Relaxed structures: ZnO

In ZnO, one Zn atom in 16 was replaced by Ga or In. All runs used one cell of 32 atoms, in which the atoms and the lattice relaxed.

Ga substituting for Zn in ZnO (F-43m), 1 in 16, relaxed in PBE (Quantum ESPRESSO):
{"group": "I-43m", "cell": {"a": 9.253}, "sites": [["Ga", "2a", 0, 0, 0], ["O", "8c", 0.1188, 0.1188, 0.8812], ["O", "24g", 0.1251, 0.3745, 0.6255], ["Zn", "6b", 0, 0, 0.5], ["Zn", "24g", 0.0015, 0.2512, 0.2512]]}

In substituting for Zn in ZnO (F-43m), 1 in 16, relaxed in PBE (Quantum ESPRESSO):
{"group": "I-43m", "cell": {"a": 9.314}, "sites": [["In", "2a", 0, 0, 0], ["O", "8c", 0.1303, 0.1303, 0.8697], ["O", "24g", 0.124, 0.124, 0.3742], ["Zn", "6b", 0, 0, 0.5], ["Zn", "24g", 0.0015, 0.2539, 0.2539]]}
